Relaxed structures: Cu2MoCl6

Sheets with different numbers of (0001) layers were taken from layered Cu2MoCl6, stacked as in the bulk. Indices refer to the conventional cell of the ordered crystal (R3). Each sheet stands free in vacuum, and its atoms and in-plane lattice relaxed.

Cu2MoCl6 (R3), spin-polarized, relaxed in rVV10:
{"group": "R3", "cell": {"a": 6.313, "c": 17.461}, "sites": [["Cl", "9b", 0.029, 0.6827, 0.1814], ["Cl", "9b", 0.0296, 0.3503, 0.3455], ["Cu", "3a", 0, 0, 0.0094], ["Cu", "3a", 0, 0, 0.8489], ["Mo", "3a", 0, 0, 0.596]]}

A sheet of Cu2MoCl6 (R3), 1 layer, spin-polarized, relaxed in r2SCAN+D3(BJ):
9
Lattice="6.2626 0 0 -3.1313 5.4236 0 0 0 15.8651" pbc="T T F"
Cl -1.01 1.958 6.501
Cl 1.94 3.57 6.501
Cl -0.93 5.319 6.501
Cu 0 0 6.622
Mo 0 3.616 7.937
Cu 0 0 9.253
Cl 1.01 1.958 9.373
Cl -1.941 3.57 9.373
Cl 0.93 5.319 9.373

A sheet of Cu2MoCl6 (R3), 1 layer, spin-polarized, relaxed in rVV10:
9
Lattice="6.3133 0 0 -3.1567 5.4675 0 0 0 15.8651" pbc="T T F"
Cl -1.035 1.985 6.486
Cl 1.955 3.579 6.486
Cl -0.92 5.372 6.486
Cu 0 0 6.59
Mo 0 3.645 7.937
Cu 0 0 9.284
Cl 1.035 1.985 9.389
Cl -1.955 3.579 9.389
Cl 0.92 5.372 9.389

A sheet of Cu2MoCl6 (R3), 2 layers, spin-polarized, relaxed in r2SCAN+D3(BJ):
18
Lattice="6.2597 0 0 -3.1298 5.421 0 0 0 21.6854" pbc="T T F"
Cl -1.004 1.955 6.512
Cl 1.939 3.574 6.512
Cl -0.935 5.313 6.512
Cu 0 0 6.685
Mo 0 3.614 7.942
Cu 0 0 9.382
Cl 1.037 1.957 9.356
Cl -1.954 3.544 9.356
Cl 0.917 5.341 9.356
Cl -0.924 1.705 12.323
Cu 3.13 1.807 12.341
Cl 2.115 3.768 12.323
Cl -1.191 5.369 12.323
Mo 0 0 13.761
Cu 3.13 1.807 15.021
Cl 0.932 1.707 15.184
Cl -2.118 3.761 15.184
Cl 1.186 5.375 15.184

A sheet of Cu2MoCl6 (R3), 2 layers, spin-polarized, relaxed in rVV10:
18
Lattice="6.3128 0 0 -3.1564 5.4671 0 0 0 21.6854" pbc="T T F"
Cl -1.03 1.982 6.478
Cl 1.955 3.584 6.478
Cl -0.924 5.368 6.478
Cu 0 0 6.615
Mo 0 3.645 7.926
Cu 0 0 9.366
Cl 1.06 1.984 9.357
Cl -1.968 3.557 9.357
Cl 0.908 5.393 9.357
Cl -0.914 1.731 12.327
Cu 3.156 1.822 12.346
Cl 2.114 3.81 12.327
Cl -1.2 5.393 12.327
Mo 0 0 13.778
Cu 3.156 1.822 15.086
Cl 0.922 1.73 15.219
Cl -2.119 3.804 15.219
Cl 1.197 5.401 15.219
